Relaxed structures: Sb4S3Se3

One point defect at a time was put into Sb4S3Se3: S vacancy (site 2 of 6); Sb vacancy (next to 3 S and 3 Se); S interstitial. The perfect cell has 40 atoms. Its lattice was held, and the atoms relaxed.

Sb4S3Se3 (Pm), relaxed in r2SCAN+D3(BJ) (VASP):
{"group": "Pm", "cell": {"a": 11.334, "b": 3.912, "c": 11.766, "beta": 90.98}, "sites": [["S", "1a", 0.3078, 0, 0.2962], ["S", "1a", 0.6185, 0, 0.4503], ["S", "1a", 0.8706, 0, 0.9596], ["S", "1a", 0.9442, 0, 0.6086], ["S", "1b", 0.0595, 0.5, 0.3715], ["S", "1b", 0.8106, 0.5, 0.2071], ["Sb", "1a", 0.1711, 0, 0.4644], ["Sb", "1a", 0.3296, 0, 0.9716], ["Sb", "1a", 0.543, 0, 0.6454], ["Sb", "1a", 0.9614, 0, 0.1517], ["Sb", "1b", 0.0256, 0.5, 0.8566], ["Sb", "1b", 0.4602, 0.5, 0.3564], ["Sb", "1b", 0.6786, 0.5, 0.0328], ["Sb", "1b", 0.8332, 0.5, 0.5179], ["Se", "1a", 0.1829, 0, 0.7887], ["Se", "1a", 0.5566, 0, 0.1322], ["Se", "1b", 0.1262, 0.5, 0.0566], ["Se", "1b", 0.3685, 0.5, 0.5574], ["Se", "1b", 0.4449, 0.5, 0.8678], ["Se", "1b", 0.7069, 0.5, 0.707]]}

Sb4S3Se3 (Pm), relaxed in rev-vdW-DF2 (VASP):
{"group": "Pm", "cell": {"a": 11.233, "b": 3.948, "c": 11.664, "beta": 90.95}, "sites": [["S", "1a", 0.3053, 0, 0.2918], ["S", "1a", 0.6226, 0, 0.4493], ["S", "1a", 0.8669, 0, 0.9585], ["S", "1a", 0.9445, 0, 0.6096], ["S", "1b", 0.0563, 0.5, 0.3705], ["S", "1b", 0.8077, 0.5, 0.2112], ["Sb", "1a", 0.1698, 0, 0.4695], ["Sb", "1a", 0.3308, 0, 0.9786], ["Sb", "1a", 0.5447, 0, 0.6493], ["Sb", "1a", 0.9603, 0, 0.1557], ["Sb", "1b", 0.027, 0.5, 0.8516], ["Sb", "1b", 0.4594, 0.5, 0.3527], ["Sb", "1b", 0.6789, 0.5, 0.0267], ["Sb", "1b", 0.8329, 0.5, 0.5117], ["Se", "1a", 0.1866, 0, 0.7841], ["Se", "1a", 0.5556, 0, 0.1339], ["Se", "1b", 0.1293, 0.5, 0.0575], ["Se", "1b", 0.3646, 0.5, 0.5591], ["Se", "1b", 0.4467, 0.5, 0.8671], ["Se", "1b", 0.7102, 0.5, 0.7117]]}

Sb4S3Se3 (Pm), relaxed in LDA (CP2K):
{"group": "Pm", "cell": {"a": 11.004, "b": 3.906, "c": 11.451, "beta": 91.1}, "sites": [["S", "1a", 0.055, 0, 0.3699], ["S", "1a", 0.8083, 0, 0.2131], ["S", "1b", 0.304, 0.5, 0.2899], ["S", "1b", 0.6242, 0.5, 0.4483], ["S", "1b", 0.8656, 0.5, 0.9577], ["S", "1b", 0.9453, 0.5, 0.6107], ["Sb", "1a", 0.0257, 0, 0.8503], ["Sb", "1a", 0.4593, 0, 0.3515], ["Sb", "1a", 0.6778, 0, 0.0255], ["Sb", "1a", 0.833, 0, 0.5089], ["Sb", "1b", 0.1696, 0.5, 0.4721], ["Sb", "1b", 0.3306, 0.5, 0.9798], ["Sb", "1b", 0.5455, 0.5, 0.6504], ["Sb", "1b", 0.962, 0.5, 0.157], ["Se", "1a", 0.1305, 0, 0.0579], ["Se", "1a", 0.3641, 0, 0.5598], ["Se", "1a", 0.4471, 0, 0.8665], ["Se", "1a", 0.7114, 0, 0.7127], ["Se", "1b", 0.186, 0.5, 0.7826], ["Se", "1b", 0.555, 0.5, 0.1353]]}

A neutral S vacancy (site 2 of 6) in Sb4S3Se3 (Pm), 40-atom cell, relaxed in r2SCAN+D3(BJ) (VASP):
39
Lattice="0 -7.8249 0 11.3334 0 0.0967 0.1016 3.9124 11.7653" pbc="T T T"
Sb 3.656 -5.855 0.398
Sb 3.688 -1.95 0.41
Se 9.923 -5.846 0.749
Se 9.913 -1.942 0.748
Se 5.046 -3.91 1.604
Se 5.054 0.022 1.599
Sb 0.458 -3.894 1.761
Sb 0.476 0.017 1.768
S 2.185 -5.858 2.441
S 2.181 -1.937 2.429
S 7.925 -3.901 3.453
S 7.879 -0.067 3.575
Sb 6.402 -2.076 4.127
S 10.67 -5.888 4.423
S 10.772 -1.934 4.478
Sb 5.802 -6.205 4.664
S 4.34 -4.092 5.391
Sb 9.44 -3.93 5.453
Sb 9.429 0.01 5.563
Sb 1.796 -1.929 6.01
Sb 1.993 1.95 6.174
Se 7.2 -1.976 6.606
Se 7.358 2.007 6.684
S 0.701 -3.919 7.107
S 0.671 -0.028 7.212
Sb 5.374 0.103 7.363
Sb 5.122 -3.843 7.722
Se 3.415 -1.852 8.195
Se 3.4 1.92 8.395
Se 9.344 -3.89 9.355
Se 9.339 0.02 9.361
Se 6.376 -1.93 10.233
Sb 11.141 -1.928 10.173
Sb 11.116 1.984 10.168
Se 6.381 1.982 10.274
S 1.572 -3.89 11.278
S 1.577 0.013 11.284
Sb 7.67 -3.877 11.496
Sb 7.689 0.018 11.497

A neutral S vacancy (site 2 of 6) in Sb4S3Se3 (Pm), 40-atom cell, relaxed in rev-vdW-DF2 (VASP):
39
Lattice="0 -7.895 0 11.2321 0 0.0931 0.0977 3.9475 11.6636" pbc="T T T"
Sb 3.609 -5.903 0.328
Sb 3.636 -1.963 0.343
Se 9.8 -5.891 0.752
Se 9.791 -1.953 0.751
Se 5.008 -3.933 1.607
Se 5.017 0.031 1.611
Sb 0.46 -3.921 1.792
Sb 0.475 0.027 1.798
S 2.191 -5.903 2.469
S 2.189 -1.946 2.463
S 7.818 -3.981 3.41
S 7.808 -0.059 3.522
Sb 6.256 -2.13 4.117
S 10.622 -5.946 4.387
S 10.669 -1.958 4.4
Sb 5.893 -6.266 4.484
S 4.272 -4.061 5.309
Sb 9.366 -3.964 5.469
Sb 9.372 -0.007 5.59
Sb 1.844 -1.96 5.93
Sb 1.949 1.978 6.013
Se 7.207 -2.009 6.587
Se 7.31 2.011 6.661
S 0.692 -3.946 7.057
S 0.669 -0.026 7.143
Sb 5.271 0.076 7.291
Sb 5.091 -3.906 7.666
Se 3.358 -1.874 8.213
Se 3.348 1.919 8.318
Se 9.222 -3.918 9.216
Se 9.212 0.024 9.227
Sb 11.018 -1.94 10.026
Sb 10.998 2.003 10.024
Se 6.296 -1.94 10.131
Se 6.303 2.006 10.162
S 1.601 -3.916 11.171
S 1.607 0.024 11.179
Sb 7.57 -3.907 11.47
Sb 7.592 0.025 11.478

A neutral Sb vacancy (next to 3 S and 3 Se) in Sb4S3Se3 (Pm), 40-atom cell, relaxed in r2SCAN+D3(BJ) (VASP):
39
Lattice="0 -7.8249 0 11.3334 0 0.0967 0.1016 3.9124 11.7653" pbc="T T T"
Se 5.277 -5.869 0.176
Sb 3.764 -1.956 0.223
Se 9.889 -5.869 0.699
Se 9.642 -1.956 0.654
Se 5.114 -3.798 1.517
Se 5.114 -0.115 1.517
Sb 0.642 -4.007 1.784
Sb 0.642 0.095 1.784
S 2.242 -5.869 2.189
S 2.272 -1.956 2.353
S 7.912 -3.954 3.528
S 7.912 0.042 3.528
Sb 6.295 -5.869 4.173
Sb 6.062 -1.956 4.3
S 10.691 -1.956 4.423
S 10.758 -5.869 4.47
S 4.395 -3.836 5.352
S 4.395 -0.076 5.352
Sb 9.463 -3.884 5.53
Sb 9.463 -0.028 5.53
Sb 1.826 1.956 6.001
Sb 2.066 -1.956 6.172
Se 7.296 -1.956 6.588
Se 7.199 1.956 6.608
S 0.721 -3.931 7.169
S 0.721 0.019 7.169
Sb 5.269 -3.929 7.661
Sb 5.269 0.017 7.661
Se 3.43 1.956 8.251
Se 3.418 -1.956 8.433
Se 9.223 -3.847 9.248
Se 9.223 -0.065 9.248
Sb 11 -1.956 10.044
Sb 11.271 1.956 10.201
Se 6.427 1.956 10.257
S 1.415 -3.999 11.167
S 1.415 0.087 11.167
Sb 7.911 -3.988 11.501
Sb 7.911 0.075 11.501

A neutral Sb vacancy (next to 3 S and 3 Se) in Sb4S3Se3 (Pm), 40-atom cell, relaxed in rev-vdW-DF2 (VASP):
39
Lattice="0 -7.895 0 11.2321 0 0.0931 0.0977 3.9475 11.6636" pbc="T T T"
Sb 3.687 -1.974 0.104
Se 5.269 -5.921 0.156
Se 9.792 -5.921 0.718
Se 9.616 -1.974 0.706
Se 5.032 -3.816 1.511
Se 5.032 -0.131 1.511
Sb 0.659 -4.035 1.83
Sb 0.659 0.088 1.83
S 2.291 -5.921 2.266
S 2.291 -1.974 2.388
S 7.825 -3.96 3.437
S 7.825 0.013 3.437
Sb 6.111 -5.921 4.138
Sb 6.104 -1.974 4.144
S 10.638 -5.921 4.374
S 10.643 -1.974 4.372
S 4.292 -3.923 5.273
S 4.292 -0.024 5.273
Sb 9.382 -3.927 5.518
Sb 9.382 -0.02 5.518
Sb 1.873 1.974 5.892
Sb 1.991 -1.974 6.029
Se 7.232 -1.974 6.547
Se 7.169 1.974 6.548
S 0.686 -3.965 7.099
S 0.686 0.017 7.099
Sb 5.191 -3.96 7.614
Sb 5.191 0.012 7.614
Se 3.328 1.974 8.252
Se 3.351 -1.974 8.381
Se 9.142 -3.893 9.151
Se 9.142 -0.054 9.151
Sb 10.961 -1.974 9.936
Se 6.343 1.974 10.142
Sb 11.17 1.974 10.066
S 1.467 -4.013 11.077
S 1.467 0.066 11.077
Sb 7.838 -4.016 11.475
Sb 7.838 0.069 11.475

A neutral Sb vacancy (next to 3 S and 3 Se) in Sb4S3Se3 (Pm), 40-atom cell, relaxed in LDA (CP2K):
39
Lattice="0 -7.8115 0 11.0037 0 0.1052 0.1101 3.9058 11.4503" pbc="T T T"
Se 5.155 -5.859 0.146
Sb 3.634 -1.953 0.073
Se 9.599 -5.859 0.735
Se 9.447 -1.953 0.732
Se 4.892 -3.807 1.503
Se 4.892 -0.099 1.503
Sb 0.655 -3.988 1.809
Sb 0.655 0.083 1.809
S 2.277 -5.859 2.259
S 2.264 -1.953 2.373
S 7.671 -3.914 3.351
S 7.671 0.009 3.351
Sb 5.978 -1.953 4.043
Sb 5.972 -5.859 4.058
S 10.433 -5.859 4.29
S 10.453 -1.953 4.292
S 4.186 -3.889 5.164
S 4.186 -0.017 5.164
Sb 9.193 -3.885 5.443
Sb 9.193 -0.021 5.443
Sb 1.839 1.953 5.752
Sb 1.936 -1.953 5.883
Se 7.091 -1.953 6.432
Se 7.038 1.953 6.438
S 0.662 -3.923 6.979
S 0.662 0.017 6.979
Sb 5.083 -3.916 7.488
Sb 5.083 0.011 7.488
Se 3.251 1.953 8.12
Se 3.278 -1.953 8.229
Se 8.979 -3.855 9.006
Se 8.979 -0.051 9.006
Sb 10.785 -1.953 9.768
Sb 10.952 1.953 9.875
Se 6.235 1.953 9.969
S 1.483 -3.966 10.866
S 1.483 0.06 10.866
Sb 7.703 -3.969 11.318
Sb 7.703 0.063 11.318

A neutral S interstitial in Sb4S3Se3 (Pm), 40-atom cell, relaxed in r2SCAN+D3(BJ) (VASP):
41
Lattice="0 -7.8249 0 11.3334 0 0.0967 0.1016 3.9124 11.7653" pbc="T T T"
Sb 3.534 -5.892 0.404
Sb 3.545 -1.992 0.41
Se 9.82 -1.983 0.833
Se 9.771 -5.922 0.896
Se 4.959 -3.943 1.595
Se 4.969 -0.028 1.559
Sb 0.371 -3.995 1.825
Sb 0.407 -0.09 1.841
S 2.124 -5.904 2.472
S 2.125 -2.004 2.476
S 7.802 0.03 3.394
S 7.894 -3.75 3.48
Sb 6.196 -1.894 4.123
Sb 6.087 -5.858 4.191
S 10.548 -5.74 4.276
S 10.783 -1.777 4.518
S 4.353 -3.876 5.324
S 4.469 0.14 5.274
Sb 9.351 0.147 5.428
Sb 9.432 -3.79 5.457
Sb 2.1 -5.594 5.997
Sb 2.011 -1.821 6.076
Se 7.282 2.046 6.516
Se 7.192 -1.906 6.554
S 0.824 -3.744 7.002
S 11.377 1.089 7.147
Sb 5.326 -3.863 7.604
Sb 5.338 0.089 7.593
S 0.915 -0.522 7.904
Se 3.566 -1.927 8.281
Se 3.39 1.988 8.282
Se 9.27 -3.977 9.348
Se 9.255 -0.052 9.445
Sb 11.02 1.918 10.237
Se 6.335 -1.979 10.275
Sb 10.976 -2.015 10.309
Se 6.312 1.903 10.267
S 1.522 -3.959 11.355
S 1.489 -0.061 11.351
Sb 7.607 -3.957 11.503
Sb 7.601 -0.036 11.578

A neutral S interstitial in Sb4S3Se3 (Pm), 40-atom cell, relaxed in rev-vdW-DF2 (VASP):
41
Lattice="0 -7.895 0 11.2321 0 0.0931 0.0977 3.9475 11.6636" pbc="T T T"
Sb 3.51 -5.939 0.315
Sb 3.517 -2.006 0.319
Se 9.644 -5.97 0.893
Se 9.68 -1.99 0.85
Se 4.931 -3.977 1.601
Se 4.936 -0.03 1.555
Sb 0.381 -4.015 1.846
Sb 0.422 -0.072 1.857
S 2.142 -5.952 2.477
S 2.144 -2.018 2.483
S 7.745 0.045 3.294
S 7.817 -3.821 3.423
Sb 6.057 -5.845 4.097
Sb 6.075 -1.882 4.076
S 10.531 -5.792 4.258
S 10.714 -1.816 4.459
S 4.365 0.119 5.227
S 4.309 -3.901 5.258
Sb 9.228 0.119 5.388
Sb 9.361 -3.843 5.476
Sb 2.004 -5.65 5.877
Sb 2.005 -1.865 5.952
Se 7.172 -1.916 6.511
Se 7.246 2.046 6.488
S 0.781 -3.773 6.986
S 11.248 1.096 7.146
Sb 5.271 -3.946 7.595
Sb 5.26 0.063 7.574
S 1.052 -0.49 7.861
Se 3.331 2.013 8.238
Se 3.497 -1.99 8.284
Se 9.147 -4.009 9.194
Se 9.13 -0.05 9.299
Sb 10.894 1.944 10.102
Se 6.266 -1.987 10.176
Sb 10.862 -2.021 10.151
Se 6.24 1.923 10.164
S 1.551 -3.989 11.225
S 1.511 -0.055 11.225
Sb 7.534 -3.986 11.473
Sb 7.54 -0.034 11.555

A neutral S interstitial in Sb4S3Se3 (Pm), 40-atom cell, relaxed in LDA (CP2K):
41
Lattice="0 -7.8115 0 11.0037 0 0.1052 0.1101 3.9058 11.4503" pbc="T T T"
Sb 3.451 -5.871 0.292
Sb 3.455 -1.976 0.298
Se 9.431 -5.904 0.901
Se 9.459 -1.959 0.865
Se 4.843 -0.023 1.543
Se 4.836 -3.93 1.592
Sb 0.356 -3.969 1.819
Sb 0.401 -0.063 1.838
S 2.1 -5.881 2.447
S 2.098 -1.993 2.456
S 7.609 0.044 3.218
S 7.677 -3.794 3.349
Sb 5.944 -5.776 4.009
Sb 5.945 -1.867 3.998
S 10.361 -5.733 4.207
S 10.518 -1.802 4.389
S 4.224 -3.862 5.145
S 4.254 0.105 5.123
Sb 9.034 0.104 5.319
Sb 9.178 -3.809 5.426
Sb 1.936 -5.603 5.732
Sb 1.964 -1.866 5.815
Se 7.045 -1.898 6.401
Se 7.111 2.02 6.388
S 0.754 -3.746 6.882
S 11.02 1.065 7.059
Sb 5.165 -3.923 7.471
Sb 5.147 0.053 7.451
S 1.113 -0.476 7.735
Se 3.268 1.986 8.092
Se 3.425 -1.977 8.16
Se 8.975 -3.956 9.017
Se 8.959 -0.039 9.123
Sb 10.686 1.941 9.928
Se 6.149 -1.956 9.988
Sb 10.664 -1.984 9.964
Se 6.124 1.909 9.977
S 1.546 -3.94 11.011
S 1.506 -0.045 11.004
Sb 7.393 -3.935 11.284
Sb 7.401 -0.028 11.373
